Crystal record: In2BiSe3S (C2/m)

In2BiSe3S was modelled from In2BiS4 (Imma) by replacing 75% of the S by Se in an ordered pattern.

Method
Structure relaxed by r2SCAN in the program VASP. Relaxed separately: PBEsol (VASP) and the machine-learned potential SevenNet-0.

Computing times, on virtual CPUs of a shared Intel Xeon server
Method | k-points | One run
r2SCAN (VASP) | 6×6×6 | not given
r2SCAN (GPAW) | 6×6×6 | 14 min on 8 CPUs
PBEsol (VASP) | 6×6×6 | not given
SevenNet-0 | n/a | under 1 s on 1 CPU
One run is the wall time to compute the 14-atom cell from scratch, at fixed geometry with those k-points, plus any analysis of its bands, orbitals and charges, which differs between methods.

The formation energy's elemental references include the S8 molecule. The density of states is a broadened average over interpolated bands, and can be 20% or more from the value at the Fermi level itself.

Structure
The crystal is monoclinic (C2/m). Its primitive cell in extended XYZ format, in Å:
14
Lattice="4.1787 -4.1239 -5.8327 -4.1639 4.1239 -5.8219 4.1639 4.1239 5.8219" pbc="T T T"
S 4.445 0 -2.845
S -0.267 4.124 -2.988
Se 4.001 4.124 2.893
Se 0.177 0 -8.726
Se 2.104 -2.055 -5.919
Se 2.075 6.179 0.087
Se 2.104 2.055 -5.919
Se 2.075 2.069 0.087
In -2.082 2.062 -2.911
In 2.082 2.062 2.911
In 1.94 4.124 -1.654
In 2.239 0 -4.179
Bi 4.171 0 -0.005
Bi 0 0 0

Properties
Property | r2SCAN | PBEsol | SevenNet-0
Formation energy (eV/atom) | −0.516 | −0.398 | −0.448
Volume per atom (Å³) | 28.64 | 28.09 | 29.38
Bulk modulus (GPa) | n/a | n/a | 45
Density of states within 0.4 eV of E_F (states/eV per atom) | 0.25 | 0.25 | n/a

It has no band gap in r2SCAN, and the states at the Fermi level are mainly In s and Se p.

Stability
At 0 K, SevenNet-0 finds no imaginary vibration at the zone centre.